Relaxed structures: Sn3Ge2Si

Films of Sn3Ge2Si with (100) faces were cut to different thicknesses. Hydrogen caps every broken bond. Indices refer to the conventional cell of the ordered crystal (I-4m2). On the cubic axes of the simpler crystal in which Si and Ge aren't told apart, (100) is of the type {110}. The in-plane lattice was held at the bulk's, and all atoms relaxed.

Sn3Ge2Si (I-4m2), relaxed in PBEsol:
{"group": "I-4m2", "cell": {"a": 4.307, "c": 18.136}, "sites": [["Ge", "4e", 0, 0, 0.3342], ["Si", "2a", 0, 0, 0], ["Sn", "2d", 0, 0.5, 0.75], ["Sn", "4f", 0, 0.5, 0.0814]]}

Sn3Ge2Si (I-4m2), relaxed in r2SCAN+D3(BJ):
{"group": "I-4m2", "cell": {"a": 4.293, "c": 18.133}, "sites": [["Ge", "4e", 0, 0, 0.3341], ["Si", "2a", 0, 0, 0], ["Sn", "2d", 0, 0.5, 0.75], ["Sn", "4f", 0, 0.5, 0.0815]]}

The (100) surface of Sn3Ge2Si (I-4m2), 4.3 Å film, hydrogen-capped, relaxed in r2SCAN:
24
Lattice="4.3129 0 0 0 18.2113 0 0 0 18.0402" pbc="T T F"
H 0 12.689 6.539
H 0 0.532 6.566
H 0 6.616 6.578
H 2.156 16.057 6.722
H 2.156 3.884 6.752
H 2.156 9.949 6.785
Sn 0 13.681 7.948
Sn 0 1.51 7.983
Ge 2.156 2.998 8.008
Sn 0 7.629 7.971
Si 2.156 9.071 7.993
Ge 2.156 15.167 7.976
Ge 0 12.104 10.032
Si 0 18.177 10.047
Sn 2.156 4.575 10.092
Ge 0 6.061 10.064
Sn 2.156 10.616 10.057
Sn 2.156 16.735 10.069
H 0 0.844 11.255
H 0 6.951 11.318
H 0 12.99 11.288
H 2.156 3.583 11.501
H 2.156 9.637 11.474
H 2.156 15.721 11.462

The (100) surface of Sn3Ge2Si (I-4m2), 4.3 Å film, hydrogen-capped, relaxed in PBEsol:
24
Lattice="4.3068 0 0 0 18.1358 0 0 0 18.0402" pbc="T T F"
H 0 12.625 6.536
H 0 0.519 6.562
H 0 6.58 6.577
H 2.153 3.881 6.745
H 2.153 16.003 6.714
H 2.153 9.919 6.78
Sn 0 13.622 7.95
Sn 0 1.502 7.984
Ge 2.153 2.985 8.01
Sn 0 7.597 7.975
Si 2.153 9.032 7.997
Ge 2.153 15.103 7.976
Ge 0 12.053 10.031
Si 0 18.1 10.043
Sn 2.153 4.554 10.091
Ge 0 6.035 10.064
Sn 2.153 10.57 10.056
Sn 2.153 16.665 10.065
H 0 0.851 11.26
H 0 6.935 11.327
H 0 12.948 11.296
H 2.153 3.557 11.504
H 2.153 9.587 11.478
H 2.153 15.647 11.463

The (100) surface of Sn3Ge2Si (I-4m2), 4.3 Å film, hydrogen-capped, relaxed in r2SCAN+D3(BJ):
24
Lattice="4.2936 0 0 0 18.1321 0 0 0 18.0402" pbc="T T F"
H 0 12.613 6.544
H 0 0.507 6.571
H 0 6.565 6.582
H 2.147 16.007 6.724
H 2.147 3.885 6.752
H 2.147 9.925 6.784
Sn 0 13.617 7.944
Sn 0 1.499 7.979
Ge 2.147 2.992 8.002
Sn 0 7.591 7.965
Si 2.147 9.038 7.986
Ge 2.147 15.108 7.971
Ge 0 12.058 10.038
Sn 2.147 4.551 10.096
Ge 0 6.042 10.069
Sn 2.147 10.565 10.061
Sn 2.147 16.658 10.076
Si 0 18.104 10.054
H 0 0.859 11.256
H 0 6.941 11.316
H 0 12.951 11.289
H 2.147 3.547 11.496
H 2.147 9.573 11.469
H 2.147 15.631 11.458

The (100) surface of Sn3Ge2Si (I-4m2), 6.5 Å film, hydrogen-capped, relaxed in r2SCAN:
30
Lattice="4.3129 0 0 0 18.2113 0 0 0 20.1936" pbc="T T F"
H 0 0.507 6.591
H 0 6.631 6.569
H 0 12.668 6.562
H 2.156 3.863 6.725
H 2.156 16.041 6.726
H 2.156 9.979 6.79
Sn 0 1.506 7.998
Ge 2.156 3.001 7.999
Sn 0 7.644 7.964
Si 2.156 9.091 7.992
Sn 0 13.666 7.969
Ge 2.156 15.159 7.988
Sn 2.156 4.582 10.097
Ge 0 6.104 10.097
Sn 2.156 10.6 10.097
Ge 0 12.126 10.097
Sn 2.156 16.729 10.097
Si 0 18.203 10.097
Sn 0 1.506 12.196
Ge 2.156 3.001 12.194
Sn 0 7.644 12.229
Si 2.156 9.091 12.202
Sn 0 13.666 12.225
Ge 2.156 15.159 12.206
H 2.156 9.979 13.404
H 2.156 3.863 13.469
H 2.156 16.041 13.467
H 0 0.507 13.602
H 0 6.631 13.625
H 0 12.668 13.632

The (100) surface of Sn3Ge2Si (I-4m2), 6.5 Å film, hydrogen-capped, relaxed in PBEsol:
30
Lattice="4.3068 0 0 0 18.1358 0 0 0 20.1936" pbc="T T F"
H 0 0.489 6.594
H 0 6.598 6.568
H 0 12.606 6.561
H 2.153 3.857 6.72
H 2.153 15.991 6.722
H 2.153 9.951 6.787
Sn 0 1.496 8.004
Ge 2.153 2.985 8.004
Sn 0 7.614 7.97
Si 2.153 9.053 7.999
Sn 0 13.61 7.973
Ge 2.153 15.097 7.991
Sn 2.153 4.56 10.097
Ge 0 6.078 10.097
Sn 2.153 10.556 10.097
Ge 0 12.076 10.097
Sn 2.153 16.658 10.097
Si 0 18.125 10.097
Sn 0 1.496 12.19
Ge 2.153 2.985 12.19
Sn 0 7.614 12.223
Si 2.153 9.053 12.195
Sn 0 13.61 12.221
Ge 2.153 15.097 12.203
H 2.153 9.951 13.406
H 2.153 3.857 13.474
H 2.153 15.991 13.472
H 0 0.489 13.6
H 0 6.598 13.625
H 0 12.606 13.632

The (100) surface of Sn3Ge2Si (I-4m2), 6.5 Å film, hydrogen-capped, relaxed in r2SCAN+D3(BJ):
30
Lattice="4.2936 0 0 0 18.1321 0 0 0 20.1936" pbc="T T F"
H 0 0.484 6.597
H 0 6.581 6.575
H 0 12.591 6.567
H 2.147 3.866 6.728
H 2.147 15.99 6.73
H 2.147 9.955 6.793
Sn 0 1.495 7.994
Ge 2.147 2.993 7.995
Sn 0 7.607 7.96
Si 2.147 9.057 7.987
Sn 0 13.602 7.965
Ge 2.147 15.098 7.983
Sn 2.147 4.56 10.097
Ge 0 6.083 10.097
Sn 2.147 10.551 10.097
Ge 0 12.077 10.097
Sn 2.147 16.653 10.097
Si 0 18.127 10.097
Sn 0 1.495 12.2
Ge 2.147 2.993 12.199
Sn 0 7.607 12.234
Si 2.147 9.057 12.206
Sn 0 13.602 12.229
Ge 2.147 15.098 12.21
H 2.147 9.955 13.401
H 2.147 3.866 13.466
H 2.147 15.99 13.464
H 0 0.484 13.597
H 0 6.581 13.619
H 0 12.591 13.626

The (100) surface of Sn3Ge2Si (I-4m2), 8.6 Å film, hydrogen-capped, relaxed in r2SCAN:
36
Lattice="4.3129 0 0 0 18.2113 0 0 0 22.347" pbc="T T F"
H 0 0.481 6.597
H 0 6.653 6.556
H 0 12.672 6.563
H 2.156 3.851 6.714
H 2.156 16.045 6.73
H 2.156 9.989 6.807
Sn 0 1.493 7.995
Ge 2.156 2.986 7.987
Sn 0 7.65 7.965
Si 2.156 9.096 8.006
Sn 0 13.668 7.973
Ge 2.156 15.16 7.991
Sn 2.156 4.566 10.09
Ge 0 6.092 10.088
Sn 2.156 10.603 10.119
Ge 0 12.135 10.111
Sn 2.156 16.727 10.107
Si 0 18.206 10.108
Sn 0 1.497 12.228
Ge 2.156 3.03 12.236
Sn 0 7.622 12.24
Si 2.156 9.1 12.239
Sn 0 13.671 12.257
Ge 2.156 15.198 12.259
Si 0 18.202 14.341
Sn 2.156 4.563 14.374
Ge 0 6.055 14.356
Sn 2.156 10.599 14.352
Ge 0 12.092 14.36
Sn 2.156 16.755 14.382
H 0 0.883 15.54
H 0 6.939 15.617
H 0 12.957 15.633
H 2.156 3.566 15.784
H 2.156 9.587 15.75
H 2.156 15.758 15.791

The (100) surface of Sn3Ge2Si (I-4m2), 8.6 Å film, hydrogen-capped, relaxed in PBEsol:
36
Lattice="4.3068 0 0 0 18.1358 0 0 0 22.347" pbc="T T F"
H 0 0.463 6.607
H 0 6.61 6.56
H 0 12.618 6.559
H 2.153 3.849 6.717
H 2.153 16.001 6.728
H 2.153 9.955 6.803
Sn 0 1.485 8.007
Ge 2.153 2.972 7.998
Sn 0 7.614 7.972
Si 2.153 9.053 8.012
Sn 0 13.617 7.977
Ge 2.153 15.104 7.996
Sn 2.153 4.543 10.098
Ge 0 6.064 10.093
Sn 2.153 10.557 10.117
Ge 0 12.083 10.107
Sn 2.153 16.66 10.111
Si 0 18.13 10.115
Sn 0 1.489 12.23
Ge 2.153 3.015 12.24
Sn 0 7.592 12.236
Si 2.153 9.063 12.232
Sn 0 13.611 12.249
Ge 2.153 15.132 12.254
Sn 2.153 10.553 14.34
Ge 0 12.04 14.349
Si 0 18.12 14.335
Sn 2.153 4.549 14.37
Ge 0 6.036 14.351
Sn 2.153 16.682 14.375
H 0 0.887 15.544
H 0 6.933 15.619
H 0 12.917 15.63
H 2.153 9.531 15.74
H 2.153 3.55 15.788
H 2.153 15.678 15.787

The (100) surface of Sn3Ge2Si (I-4m2), 8.6 Å film, hydrogen-capped, relaxed in r2SCAN+D3(BJ):
36
Lattice="4.2936 0 0 0 18.1321 0 0 0 22.347" pbc="T T F"
H 0 0.461 6.602
H 0 6.607 6.566
H 0 12.59 6.575
H 2.147 3.853 6.717
H 2.147 15.988 6.735
H 2.147 9.968 6.816
Sn 0 1.483 7.992
Ge 2.147 2.979 7.984
Sn 0 7.616 7.965
Si 2.147 9.065 8.007
Sn 0 13.601 7.974
Ge 2.147 15.096 7.99
Sn 2.147 4.546 10.089
Ge 0 6.07 10.089
Sn 2.147 10.556 10.124
Ge 0 12.085 10.116
Sn 2.147 16.651 10.107
Si 0 18.128 10.106
Sn 0 1.49 12.223
Ge 2.147 3.019 12.231
Sn 0 7.585 12.24
Si 2.147 9.062 12.241
Sn 0 13.612 12.258
Ge 2.147 15.136 12.258
Si 0 -0.001 14.34
Sn 2.147 4.535 14.373
Ge 0 6.03 14.357
Sn 2.147 10.549 14.355
Ge 0 12.045 14.363
Sn 2.147 16.682 14.382
H 0 0.902 15.531
H 0 6.922 15.612
H 0 12.919 15.63
H 2.147 9.527 15.745
H 2.147 3.524 15.772
H 2.147 15.673 15.781
